Relaxed structures: Zn2In2GaGe

The Ge and Ga atoms of Zn2In2GaGe were arranged in different patterns on the sites that they share. All patterns used one cell of 12 atoms with 4 of these sites, and the atoms and the lattice relaxed.

Zn2In2GaGe (P1), relaxed in r2SCAN:
12
Lattice="-5.0167 2.1885 0.1491 -0.5863 2.0317 -5.9507 -4.7364 -5.913 0.1279" pbc="T T T"
In -2.02 0.04 -4.947
In -6.896 -1.822 -4.808
Zn -4.843 0.194 -4.723
Zn -9.72 -1.668 -4.584
Ga -3.929 -1.838 -3.187
Ga -4.07 2.213 -3.176
Ge -6.138 -3.909 -2.52
Ge -6.278 0.142 -2.51
Zn -0.696 -0.028 -1.137
Zn -5.572 -1.89 -0.998
In -3.499 0.136 -0.795
In -8.376 -1.727 -0.656

Zn2In2GaGe (P1), relaxed in PBEsol:
12
Lattice="-4.979 2.1214 0.0828 -0.6422 2.0075 -5.8938 -4.7829 -5.9194 0.0606" pbc="T T T"
In -2.087 0.02 -4.921
In -6.968 -1.878 -4.849
Zn -9.778 -1.777 -4.671
Zn -4.897 0.122 -4.742
Ga -3.996 -1.888 -3.233
Ga -4.094 2.132 -3.222
Ge -6.217 -3.923 -2.539
Ge -6.315 0.097 -2.528
Zn -0.679 -0.015 -1.104
Zn -5.56 -1.914 -1.032
In -3.475 0.091 -0.867
In -8.356 -1.808 -0.795

Zn2In2GaGe (P-1), P-1 order with 67% unlike pairs, relaxed in PBEsol:
{"group": "P-1", "cell": {"a": 5.402, "b": 6.28, "c": 7.589, "alpha": 100.35, "beta": 105.69, "gamma": 102.75}, "sites": [["Ga", "2i", 0.0634, 0.0603, 0.8287], ["Ge", "2i", 0.4387, 0.9449, 0.6778], ["In", "2i", 0.2199, 0.336, 0.5419], ["In", "2i", 0.2765, 0.6572, 0.9579], ["Zn", "2i", 0.2208, 0.687, 0.3307], ["Zn", "2i", 0.2827, 0.3167, 0.177]]}

Zn2In2GaGe (P-1), P-1 order with 33% unlike pairs, relaxed in r2SCAN:
{"group": "P-1", "cell": {"a": 5.394, "b": 6.359, "c": 7.635, "alpha": 100.89, "beta": 104.91, "gamma": 102.46}, "sites": [["Ga", "2i", 0.3081, 0.0595, 0.0718], ["Ge", "2i", 0.1938, 0.9481, 0.4294], ["In", "2i", 0.0276, 0.6616, 0.7122], ["In", "2i", 0.4722, 0.3428, 0.7928], ["Zn", "2i", 0.0229, 0.312, 0.9169], ["Zn", "2i", 0.4689, 0.6863, 0.5791]]}

Zn2In2GaGe (P-1), P-1 order with 33% unlike pairs, relaxed in PBEsol:
{"group": "P-1", "cell": {"a": 5.373, "b": 6.298, "c": 7.621, "alpha": 100.24, "beta": 105.67, "gamma": 102.99}, "sites": [["Ga", "2i", 0.3131, 0.0622, 0.0745], ["Ge", "2i", 0.1898, 0.9433, 0.4266], ["In", "2i", 0.0308, 0.6636, 0.712], ["In", "2i", 0.4703, 0.3397, 0.7928], ["Zn", "2i", 0.0259, 0.3143, 0.9206], ["Zn", "2i", 0.4687, 0.6843, 0.5767]]}
